Crystal record: MgZnCd3In3 (P1)

MgZnCd3In3 was built from Mg2Cd3In3 (Cm; itself made from MgIn3 by substitution) by replacing 50% of the Mg by Zn in an ordered pattern.

Method
Structure relaxed by PBEsol in a DFT program.

Computing times, on virtual CPUs of a shared Intel Xeon (Granite Rapids) server
Method | k-points | One run
PBEsol | 8×6×6 | 2.9 min on 16 CPUs
r2SCAN | 8×6×6 | 7.5 min on 4 CPUs
One run is the wall time to compute the 16-atom cell from scratch, at fixed geometry with those k-points, plus any analysis of its bands, orbitals and charges, which differs between methods.

The density of states is a broadened average over interpolated bands, and can be 20% or more from the value at the Fermi level itself. The k-mesh alone changes the proportions of a cell here by 19.7%, so axial ratios and single lattice constants are uncertain by about that much.

Structure
The crystal is triclinic (P1). Its primitive cell in extended XYZ format, in Å:
16
Lattice="5.0112 -2.3243 -0.0154 1.1095 2.2176 7.8974 -4.8155 -6.5264 -0.0197" pbc="T T T"
Mg 1.303 -6.622 7.852
Mg -1.808 -4.378 3.941
Zn 0.121 -4.428 0.036
Zn 3.099 -2.286 3.874
Cd 4.074 -2.259 6.942
Cd -0.756 -4.348 6.91
Cd -2.809 -4.37 0.955
Cd 2.071 -2.259 1.017
Cd 1.068 -0.011 2.934
Cd 1.224 -4.423 2.908
In 2.07 -0.069 5.992
In 2.19 -4.379 5.912
In 0.185 -6.693 4.868
In 0.156 -2.169 4.919
In -0.779 -6.586 1.897
In -0.868 -2.21 1.926

Properties
Method | Formation energy (eV/atom) | Volume per atom (Å³) | Density of states within 0.4 eV of E_F (states/eV per atom)
PBEsol | 0.019 | 21.65 | 0.36

It has no band gap in PBEsol. The machine-learned potential PET-OMat-S has no result, as it relaxes the crystal to another structure.